Relaxed structures: MnFe4

In MnFe4, every Mn atom was replaced by V or Co. Each began in the structure of MnFe4, and the atoms and the lattice relaxed within its symmetry.

VFe4 (Fmmm), spin-polarized, relaxed in PBEsol (VASP):
{"group": "Fmmm", "cell": {"a": 2.855, "b": 3.948, "c": 19.779}, "sites": [["Fe", "8i", 0, 0, 0.2002], ["Fe", "8i", 0, 0, 0.3986], ["V", "4a", 0, 0, 0]]}
